Trigonal CoIn2PbO6 from first principles

CoIn2PbO6 was built from CoIn2GeO6 (R3) by replacing Ge by Pb.

How was it computed?
VASP relaxed the cell in r2SCAN, with PBE PAW potentials (O, Co, In_d, Pb_d), a 520 eV cutoff, Gaussian smearing of 0.1 eV. A copy was also relaxed with PBEsol (VASP) and the machine-learned potential CHGNet 0.3.0.

Computing times, on virtual CPUs of a shared Intel Xeon server
Method | k-points | One run
r2SCAN (VASP) | 7×7×7 | not given
r2SCAN (GPAW) | 7×7×7 | 11 min on 8 CPUs
PBEsol (VASP) | 7×7×7 | not given
rMS-RPBEl (VASP) | 7×7×7 | not given
HSE06 (VASP) | 4×4×4 | not given
CHGNet 0.3.0 | n/a | under 1 s on 1 CPU
PBEsol+DMFT (w2dynamics) | 8×8×8 | not given
One run is the wall time to compute the 10-atom cell from scratch, at fixed geometry with those k-points, plus any analysis of its bands, orbitals and charges, which differs between methods. DMFT's k-points and times are for primitive cells, which can have fewer atoms, and one run covers its bands and all the iterations of its loop.

r2SCAN often misses the gap of magnetic compounds like this one. The spins were started parallel, and another order may lie lower.

Where are the atoms?
The crystal is trigonal (R3). Its primitive cell in POSCAR format:
CoIn2PbO6
1.0
2.742 1.5831 4.8203
-2.742 1.5831 4.8203
0 -3.1662 4.8203
O Co Pb In
6 1 1 2
Direct
0.0918 0.6993 0.3777
0.6993 0.3777 0.0918
0.3777 0.0918 0.6993
0.1818 0.6032 0.8939
0.6032 0.8939 0.1818
0.8939 0.1818 0.6032
0.997 0.997 0.997
0.499 0.499 0.499
0.7806 0.7806 0.7806
0.2854 0.2854 0.2854

What does the calculation predict?
Formation energy (eV/atom): r2SCAN gives −1.449, PBEsol gives −1.230
Spin moment per atom (μB): r2SCAN gives 0.30, PBEsol gives 0.31
Volume per atom (Å³): r2SCAN gives 12.55, PBEsol gives 12.48, CHGNet 0.3.0 gives 13.08
Bulk modulus (GPa): CHGNet 0.3.0 gives 108

It has no band gap in r2SCAN, and the states at the Fermi level are mainly Co d. Dynamical mean-field theory (PBEsol+DMFT in w2dynamics; U = 8.1 eV and J = 0.88 eV on Co d; a static U of 8 eV on O p) describes the paramagnet at 600 K. Such results depend on U and J, and a gap is typically 0.6 eV off. The paramagnet is an insulator, whose states are 86% Co d just below the gap and 1% just above. It has a gap of about 0.7 eV and unscreened d moments of up to 2.8 μB.

What is known of its stability?
At 0 K, CHGNet 0.3.0 finds no imaginary vibration in a supercell of 80 atoms.